Magnetic moments of Tm2Ni3Al9 (Cmcm)

The starting structure is that of Tb2Co3Ga9 (Cmcm), with Tb replaced by Tm, Co replaced by Ni, and Ga replaced by Al.

Method
VASP relaxed the atoms and the lattice in PBE, with PBE PAW potentials (Al, Ni_pv, Tm_3), a 520 eV cutoff, Gaussian smearing of 0.1 eV and 4×4×3 k-points along the computed cell's own vectors. The spins are collinear and spin–orbit coupling is left out, so no moment has an orbital part. An atom's moment is the part within a sphere round it, so the atoms' moments needn't add up to the cell's.

Computing times, on virtual CPUs of a shared Intel Xeon server
Method | k-points | Work | Runs | Total CPU time
PBE (VASP) | 4×4×3 | 1 cell of 28 atoms, relaxed | 4 | 3.1 h
A total includes any relaxation, mostly from another method's geometry, and further runs for band edges, spin states, other properties or references, whose cells and meshes can differ.

The 4f electrons of Tm are frozen in the core, as in Tm³⁺, so no computed moment includes theirs. By Hund's rules the free ion has 7 μB, from spin and orbit together, and a crystal's field can lower that. The PBE formation energy is against the pure elements, each relaxed by the same method, and has no fitted corrections. In a test on known compounds, such values lay typically 0.05 eV per atom from measured enthalpies, and over 0.18 in one case of ten. It doesn't show whether the crystal is stable against other compounds.

Structure
The crystal is orthorhombic (Cmcm). Its 28-atom cell in JSON:
{"lattice_angstrom": [[6.3934, -3.7391, 0.0], [6.3934, 3.7391, 0.0], [0.0, 0.0, 9.2199]], "species": ["Al", "Al", "Al", "Al", "Al", "Al", "Al", "Al", "Al", "Al", "Al", "Al", "Al", "Al", "Al", "Al", "Al", "Al", "Ni", "Ni", "Ni", "Ni", "Ni", "Ni", "Tm", "Tm", "Tm", "Tm"], "fractional": [[0.0031, 0.3348, 0.9276], [0.3348, 0.0031, 0.0724], [0.0031, 0.3348, 0.5724], [0.3348, 0.0031, 0.4276], [0.9969, 0.6652, 0.0724], [0.6652, 0.9969, 0.9276], [0.9969, 0.6652, 0.4276], [0.6652, 0.9969, 0.5724], [0.3316, 0.6684, 0.9514], [0.6684, 0.3316, 0.0486], [0.3316, 0.6684, 0.5486], [0.6684, 0.3316, 0.4514], [0.876, 0.124, 0.75], [0.124, 0.876, 0.25], [0.3383, 0.4468, 0.25], [0.4468, 0.3383, 0.75], [0.6617, 0.5532, 0.75], [0.5532, 0.6617, 0.25], [0.0, 0.0, 0.0], [0.0, 0.0, 0.5], [0.3292, 0.3292, 0.0], [0.3292, 0.3292, 0.5], [0.6708, 0.6708, 0.0], [0.6708, 0.6708, 0.5], [0.9921, 0.3289, 0.25], [0.3289, 0.9921, 0.75], [0.0079, 0.6711, 0.75], [0.6711, 0.0079, 0.25]]}

Spin moments in μB, without the 4f electrons of Tm, in the same order of atoms:
PBE: 0.00 0.00 0.00 0.00 0.00 0.00 0.00 0.00 0.00 0.00 0.00 0.00 0.00 0.00 0.00 0.00 0.00 0.00 0.00 0.00 0.00 0.00 0.00 0.00 0.00 0.00 0.00 0.00

Results
Net spin moment of the 28-atom cell, without the 4f electrons of Tm: PBE gives 0.00 μB
Formation energy: PBE gives −0.554 eV/atom
Volume: PBE gives 15.74 Å³ per atom

In PBE the state given has no atom with a moment of 0.1 μB or more, and no gap or one of under 0.1 eV. Its spins started with sizes of 1.5 μB on Ni. The crystal was first relaxed from a start with parallel spins, and two other patterns of signs were then tried at that geometry. Both ended with much the same moments as the first. An order that wasn't tried may lie lower. The relaxation kept the symmetry of the atoms and their starting spins. Any distortions of under 0.02 Å were then averaged out.